Relaxed structures: NbS2

Shear strain was applied to NbS2 between [0001] and [11-20]. The strain is the decrease of the right angle between them, in hundredths of a radian. Only the atoms relaxed in the strained cells.

NbS2 (R3m), +0.75% shear strain between [0001] and [11-20], relaxed in PBE+D3(BJ) (VASP):
3
Lattice="-0.0062 -1.6496 -2.8571 -0.0124 -3.2991 0 -5.8752 1.6275 0.9524" pbc="T T T"
S -1.58 -3.294 -1.905
S -4.324 -1.676 -0.952
Nb -0.007 0 0

NbS2 (R3m), +1.5% shear strain between [0001] and [11-20], relaxed in PBE+D3(BJ) (VASP):
3
Lattice="-0.0124 -1.6496 -2.8571 -0.0247 -3.2991 0 -5.869 1.6055 0.9524" pbc="T T T"
S -1.592 -3.29 -1.905
S -4.331 -1.703 -0.952
Nb -0.007 0 0

NbS2 (R3m), +2.25% shear strain between [0001] and [11-20], relaxed in PBE+D3(BJ) (VASP):
3
Lattice="-0.0186 -1.6496 -2.8571 -0.0371 -3.2991 0 -5.8628 1.5834 0.9524" pbc="T T T"
S -1.605 -3.285 -1.905
S -4.337 -1.73 -0.952
Nb -0.007 0 0
